Relaxed structures: Hf2NbC3

One point defect at a time was put into Hf2NbC3: C vacancy (next to 3 Hf and 3 Nb); Hf vacancy; Nb-on-Hf antisite. The perfect cell has 24 atoms. Its lattice was held, and the atoms relaxed.

A neutral C vacancy (next to 3 Hf and 3 Nb) in Hf2NbC3 (P-3m1), 24-atom cell, relaxed in r2SCAN (VASP):
{"group": "P3m1", "cell": {"a": 6.471, "c": 7.94}, "sites": [["C", "1b", "1/3", "2/3", 0.339], ["C", "1c", "2/3", "1/3", 0.9952], ["C", "3d", 0.1656, 0.3313, 0.9984], ["C", "3d", 0.3319, 0.166, 0.3408], ["C", "3d", 0.5003, 0.0006, 0.6616], ["Hf", "1a", 0, 0, 0.1694], ["Hf", "1b", "1/3", "2/3", 0.8311], ["Hf", "3d", 0.0003, 0.5001, 0.1696], ["Hf", "3d", 0.3405, 0.1703, 0.8364], ["Nb", "1c", "2/3", "1/3", 0.503], ["Nb", "3d", 0.1741, 0.3483, 0.4938]]}

A neutral C vacancy (next to 3 Hf and 3 Nb) in Hf2NbC3 (P-3m1), 24-atom cell, relaxed in PBEsol (Quantum ESPRESSO):
{"group": "P3m1", "cell": {"a": 6.434, "c": 7.89}, "sites": [["C", "1b", "1/3", "2/3", 0.3399], ["C", "1c", "2/3", "1/3", 0.9954], ["C", "3d", 0.1657, 0.3314, 0.9984], ["C", "3d", 0.3317, 0.1658, 0.3418], ["C", "3d", 0.5001, 0.0003, 0.6607], ["Hf", "1a", 0, 0, 0.1699], ["Hf", "1b", "1/3", "2/3", 0.8307], ["Hf", "3d", 0.0001, 0.5, 0.1696], ["Hf", "3d", 0.3401, 0.1701, 0.8358], ["Nb", "1c", "2/3", "1/3", 0.503], ["Nb", "3d", 0.1739, 0.3479, 0.4939]]}

A neutral Hf vacancy in Hf2NbC3 (P-3m1), 24-atom cell, relaxed in r2SCAN (VASP):
{"group": "P3m1", "cell": {"a": 6.471, "c": 7.94}, "sites": [["C", "1a", 0, 0, 0.3401], ["C", "1b", "1/3", "2/3", 0.9969], ["C", "1c", "2/3", "1/3", 0.6644], ["C", "3d", 0.001, 0.5005, 0.3398], ["C", "3d", 0.17, 0.3399, 0.651], ["C", "3d", 0.3447, 0.1723, 0.0074], ["Hf", "1c", "2/3", "1/3", 0.1735], ["Hf", "3d", 0.1642, 0.3284, 0.1616], ["Hf", "3d", 0.5012, 0.0024, 0.8339], ["Nb", "1b", "1/3", "2/3", 0.4955], ["Nb", "3d", 0.3258, 0.1629, 0.5059]]}

A neutral Hf vacancy in Hf2NbC3 (P-3m1), 24-atom cell, relaxed in PBEsol (Quantum ESPRESSO):
{"group": "P3m1", "cell": {"a": 6.434, "c": 7.89}, "sites": [["C", "1a", 0, 0, 0.3405], ["C", "1b", "1/3", "2/3", 0.9975], ["C", "1c", "2/3", "1/3", 0.663], ["C", "3d", 0.0009, 0.5005, 0.3403], ["C", "3d", 0.1693, 0.3386, 0.652], ["C", "3d", 0.3432, 0.1716, 0.0063], ["Hf", "1c", "2/3", "1/3", 0.1736], ["Hf", "3d", 0.1646, 0.3291, 0.1629], ["Hf", "3d", 0.5009, 0.0019, 0.8329], ["Nb", "1b", "1/3", "2/3", 0.496], ["Nb", "3d", 0.3268, 0.1634, 0.5052]]}

A neutral Nb-on-Hf antisite in Hf2NbC3 (P-3m1), 24-atom cell, relaxed in r2SCAN (VASP):
{"group": "P3m1", "cell": {"a": 6.471, "c": 7.94}, "sites": [["C", "1a", 0, 0, 0.3388], ["C", "1b", "1/3", "2/3", 0.9999], ["C", "1c", "2/3", "1/3", 0.6617], ["C", "3d", 0.1652, 0.3303, 0.6631], ["C", "3d", 0.3297, 0.1649, 0.9979], ["C", "3d", 0.5002, 0.0003, 0.3387], ["Hf", "1c", "2/3", "1/3", 0.1677], ["Hf", "3d", 0.0004, 0.5002, 0.8306], ["Hf", "3d", 0.1665, 0.333, 0.1688], ["Nb", "1a", 0, 0, 0.8282], ["Nb", "1b", "1/3", "2/3", 0.5031], ["Nb", "3d", 0.3327, 0.1663, 0.501]]}

A neutral Nb-on-Hf antisite in Hf2NbC3 (P-3m1), 24-atom cell, relaxed in PBEsol (Quantum ESPRESSO):
{"group": "P3m1", "cell": {"a": 6.434, "c": 7.89}, "sites": [["C", "1a", 0, 0, 0.3397], ["C", "1b", "1/3", "2/3", 0.9998], ["C", "1c", "2/3", "1/3", 0.6608], ["C", "3d", 0.165, 0.3299, 0.6624], ["C", "3d", 0.3291, 0.1646, 0.9975], ["C", "3d", 0.5001, 0.0002, 0.3398], ["Hf", "1c", "2/3", "1/3", 0.1677], ["Hf", "3d", 0.0004, 0.5002, 0.8303], ["Hf", "3d", 0.1665, 0.333, 0.1691], ["Nb", "1a", 0, 0, 0.8289], ["Nb", "1b", "1/3", "2/3", 0.5029], ["Nb", "3d", 0.3326, 0.1663, 0.501]]}
